Relaxed structures: InGaPSb

Films of InGaPSb with (11-20) faces were cut to different thicknesses. Each has the bulk's composition, and bare surfaces. Indices refer to the conventional cell of the ordered crystal (R3m). The in-plane lattice was held at the bulk's, and all atoms relaxed.

InGaPSb (R3m), relaxed in PBEsol (VASP):
{"group": "R3m", "cell": {"a": 4.213, "c": 21.129}, "sites": [["Ga", "3a", 0, 0, 0.0073], ["In", "3a", 0, 0, 0.4903], ["P", "3a", 0, 0, 0.3705], ["Sb", "3a", 0, 0, 0.8819]]}

The (11-20) surface of InGaPSb (R3m), 4.2 Å film, relaxed in PBEsol (VASP):
8
Lattice="7.451 -0.0001 0 -2.3817 6.897 0 0 0 15.1064" pbc="T T F"
Sb 4.049 2.529 5.952
P -1.033 5.823 6.606
Ga 6.115 3.581 7.245
In 3.466 0.137 7.306
In 2.275 3.585 7.8
Ga 7.306 0.132 7.861
P 0.158 2.374 8.501
Sb 2.858 5.977 9.155

The (11-20) surface of InGaPSb (R3m), 6.3 Å film, relaxed in PBEsol (VASP):
12
Lattice="7.451 -0.0001 0 -2.3817 6.897 0 0 0 17.2127" pbc="T T F"
Sb 3.85 2.756 6.022
P -1.242 5.923 6.52
In 3.427 0.095 6.757
Ga 6.161 3.613 7.051
P 0.131 2.402 8.606
In 2.643 3.18 8.606
Sb 2.847 5.97 8.606
Ga -2.057 6.78 8.606
Ga 6.161 3.613 10.162
In 3.427 0.095 10.456
P -1.242 5.923 10.693
Sb 3.85 2.756 11.19

The (11-20) surface of InGaPSb (R3m), 8.4 Å film, relaxed in PBEsol (VASP):
16
Lattice="7.451 -0.0001 0 -2.3817 6.897 0 0 0 19.3191" pbc="T T F"
Sb 3.915 2.709 5.832
P -1.241 5.937 6.69
In 3.412 0.183 6.937
Ga 6.056 3.609 7.173
In 2.498 3.289 8.222
P 0.085 2.451 8.627
Ga -2.141 6.86 8.676
Sb 2.775 5.998 8.787
Sb 3.966 2.549 10.532
Ga -0.95 3.412 10.644
P -1.106 5.899 10.692
In 1.307 6.737 11.098
Ga 7.247 0.161 12.146
In 2.222 3.632 12.382
P -0.05 2.488 12.629
Sb 2.724 6.158 13.487
